LiLu4Co (F-43m)

The starting structure is that of MgLu4Rh (F-43m), with Rh replaced by Co, and Mg replaced by Li.

VASP relaxed the atoms and the lattice in PBE, with PBE PAW potentials (Li_sv, Co, Lu_3), a 520 eV cutoff, Gaussian smearing of 0.1 eV and 4×4×4 k-points along the computed cell's own vectors. The spins are collinear and spin–orbit coupling is left out, so no moment has an orbital part. An atom's moment is the part within a sphere round it, so the atoms' moments needn't add up to the cell's.

Computing times, on virtual CPUs of a shared Intel Xeon server
Method | k-points | Work | Runs | Total CPU time
PBE (VASP) | 4×4×4 | 1 cell of 24 atoms, relaxed | 4 | 5.5 h
A total includes any relaxation, mostly from another method's geometry, and further runs for band edges, spin states, other properties or references, whose cells and meshes can differ.

The PBE formation energy is against the pure elements, each relaxed by the same method, and has no fitted corrections. In a test on known compounds, such values lay typically 0.05 eV per atom from measured enthalpies, and over 0.18 in one case of ten. It doesn't show whether the crystal is stable against other compounds.

Property | Method and value
Net spin moment of the 24-atom cell | PBE gives 0.00 μB
Formation energy | PBE gives −0.122 eV/atom
Volume | PBE gives 23.82 Å³ per atom

In PBE the state given has no atom with a moment of 0.1 μB or more, and no gap or one of under 0.1 eV. Its spins started with sizes of 2.5 μB on Co. The crystal was first relaxed from a start with parallel spins, and two other patterns of signs were then tried at that geometry. Both ended with much the same moments as the first. An order that wasn't tried may lie lower. The relaxation kept the symmetry of the atoms and their starting spins. Any distortions of under 0.02 Å were then averaged out.

The crystal is cubic, F-43m (No. 216), with a = 13.175 Å. These and the sites are of the conventional cell, and the computed one has 24 atoms.

Element | Site | Position | Spin moment in PBE (μB)
Li | 16e | 0.0773, 0.0773, 0.0773 | 0.00
Co | 16e | 0.1407, 0.1407, 0.6407 | 0.00
Lu | 16e | 0.1571, 0.1571, 0.8429 | 0.00
Lu | 24f | 0, 0, 0.3147 | 0.00
Lu | 24g | 0.0623, 1/4, 1/4 | 0.00